Relaxed structures: SrHfN2

Biaxial strain was applied to SrHfN2 in the (0001) plane. Positive strain is tensile. The atoms and the rest of the lattice relaxed, so that the only stress is the imposed one.

SrHfN2 (R-3m), relaxed in SCAN (VASP):
{"group": "R-3m", "cell": {"a": 3.326, "c": 17.668}, "sites": [["Hf", "3b", 0, 0, 0.5], ["N", "6c", 0, 0, 0.2323], ["Sr", "3a", 0, 0, 0]]}

SrHfN2 (R-3m), -2% biaxial strain in the (0001) plane, relaxed in r2SCAN (VASP):
{"group": "R-3m", "cell": {"a": 3.269, "c": 17.852}, "sites": [["Hf", "3b", 0, 0, 0.5], ["N", "6c", 0, 0, 0.2328], ["Sr", "3a", 0, 0, 0]]}

SrHfN2 (R-3m), -2% biaxial strain in the (0001) plane, relaxed in PBEsol (Quantum ESPRESSO):
{"group": "R-3m", "cell": {"a": 3.259, "c": 17.74}, "sites": [["Hf", "3b", 0, 0, 0.5], ["N", "6c", 0, 0, 0.2335], ["Sr", "3a", 0, 0, 0]]}

SrHfN2 (R-3m), -2% biaxial strain in the (0001) plane, relaxed in SCAN (VASP):
{"group": "R-3m", "cell": {"a": 3.26, "c": 17.813}, "sites": [["Hf", "3b", 0, 0, 0.5], ["N", "6c", 0, 0, 0.2327], ["Sr", "3a", 0, 0, 0]]}

SrHfN2 (R-3m), -2% biaxial strain in the (0001) plane, relaxed in LDA (SIESTA):
{"group": "R-3m", "cell": {"a": 3.229, "c": 17.625}, "sites": [["Hf", "3b", 0, 0, 0.5], ["N", "6c", 0, 0, 0.2332], ["Sr", "3a", 0, 0, 0]]}

SrHfN2 (R-3m), -1% biaxial strain in the (0001) plane, relaxed in r2SCAN (VASP):
{"group": "R-3m", "cell": {"a": 3.303, "c": 17.781}, "sites": [["Hf", "3b", 0, 0, 0.5], ["N", "6c", 0, 0, 0.2326], ["Sr", "3a", 0, 0, 0]]}

SrHfN2 (R-3m), -1% biaxial strain in the (0001) plane, relaxed in PBEsol (Quantum ESPRESSO):
{"group": "R-3m", "cell": {"a": 3.292, "c": 17.665}, "sites": [["Hf", "3b", 0, 0, 0.5], ["N", "6c", 0, 0, 0.2333], ["Sr", "3a", 0, 0, 0]]}

SrHfN2 (R-3m), -1% biaxial strain in the (0001) plane, relaxed in SCAN (VASP):
{"group": "R-3m", "cell": {"a": 3.293, "c": 17.74}, "sites": [["Hf", "3b", 0, 0, 0.5], ["N", "6c", 0, 0, 0.2325], ["Sr", "3a", 0, 0, 0]]}

SrHfN2 (R-3m), -1% biaxial strain in the (0001) plane, relaxed in LDA (SIESTA):
{"group": "R-3m", "cell": {"a": 3.262, "c": 17.547}, "sites": [["Hf", "3b", 0, 0, 0.5], ["N", "6c", 0, 0, 0.233], ["Sr", "3a", 0, 0, 0]]}

SrHfN2 (R-3m), +1% biaxial strain in the (0001) plane, relaxed in r2SCAN (VASP):
{"group": "R-3m", "cell": {"a": 3.369, "c": 17.639}, "sites": [["Hf", "3b", 0, 0, 0.5], ["N", "6c", 0, 0, 0.2322], ["Sr", "3a", 0, 0, 0]]}

SrHfN2 (R-3m), +1% biaxial strain in the (0001) plane, relaxed in PBEsol (Quantum ESPRESSO):
{"group": "R-3m", "cell": {"a": 3.358, "c": 17.514}, "sites": [["Hf", "3b", 0, 0, 0.5], ["N", "6c", 0, 0, 0.2329], ["Sr", "3a", 0, 0, 0]]}

SrHfN2 (R-3m), +1% biaxial strain in the (0001) plane, relaxed in SCAN (VASP):
{"group": "R-3m", "cell": {"a": 3.359, "c": 17.595}, "sites": [["Hf", "3b", 0, 0, 0.5], ["N", "6c", 0, 0, 0.2322], ["Sr", "3a", 0, 0, 0]]}

SrHfN2 (R-3m), +1% biaxial strain in the (0001) plane, relaxed in LDA (SIESTA):
{"group": "R-3m", "cell": {"a": 3.328, "c": 17.393}, "sites": [["Hf", "3b", 0, 0, 0.5], ["N", "6c", 0, 0, 0.2326], ["Sr", "3a", 0, 0, 0]]}

SrHfN2 (R-3m), +2% biaxial strain in the (0001) plane, relaxed in r2SCAN (VASP):
{"group": "R-3m", "cell": {"a": 3.403, "c": 17.567}, "sites": [["Hf", "3b", 0, 0, 0.5], ["N", "6c", 0, 0, 0.2321], ["Sr", "3a", 0, 0, 0]]}

SrHfN2 (R-3m), +2% biaxial strain in the (0001) plane, relaxed in PBEsol (Quantum ESPRESSO):
{"group": "R-3m", "cell": {"a": 3.392, "c": 17.438}, "sites": [["Hf", "3b", 0, 0, 0.5], ["N", "6c", 0, 0, 0.2327], ["Sr", "3a", 0, 0, 0]]}

SrHfN2 (R-3m), +2% biaxial strain in the (0001) plane, relaxed in SCAN (VASP):
{"group": "R-3m", "cell": {"a": 3.393, "c": 17.522}, "sites": [["Hf", "3b", 0, 0, 0.5], ["N", "6c", 0, 0, 0.232], ["Sr", "3a", 0, 0, 0]]}

SrHfN2 (R-3m), +2% biaxial strain in the (0001) plane, relaxed in LDA (SIESTA):
{"group": "R-3m", "cell": {"a": 3.361, "c": 17.314}, "sites": [["Hf", "3b", 0, 0, 0.5], ["N", "6c", 0, 0, 0.2324], ["Sr", "3a", 0, 0, 0]]}

SrHfN2 (R-3m), +2% biaxial strain in the (0001) plane, other dimensions held, relaxed in r2SCAN (VASP):
{"group": "R-3m", "cell": {"a": 3.403, "c": 17.71}, "sites": [["Hf", "3b", 0, 0, 0.5], ["N", "6c", 0, 0, 0.2319], ["Sr", "3a", 0, 0, 0]]}

SrHfN2 (R-3m), +2% biaxial strain in the (0001) plane, other dimensions held, relaxed in PBEsol (Quantum ESPRESSO):
{"group": "R-3m", "cell": {"a": 3.392, "c": 17.59}, "sites": [["Hf", "3b", 0, 0, 0.5], ["N", "6c", 0, 0, 0.2325], ["Sr", "3a", 0, 0, 0]]}

SrHfN2 (R-3m), +2% biaxial strain in the (0001) plane, other dimensions held, relaxed in SCAN (VASP):
{"group": "R-3m", "cell": {"a": 3.393, "c": 17.668}, "sites": [["Hf", "3b", 0, 0, 0.5], ["N", "6c", 0, 0, 0.2318], ["Sr", "3a", 0, 0, 0]]}

SrHfN2 (R-3m), +2% biaxial strain in the (0001) plane, other dimensions held, relaxed in LDA (SIESTA):
{"group": "R-3m", "cell": {"a": 3.361, "c": 17.47}, "sites": [["Hf", "3b", 0, 0, 0.5], ["N", "6c", 0, 0, 0.2323], ["Sr", "3a", 0, 0, 0]]}
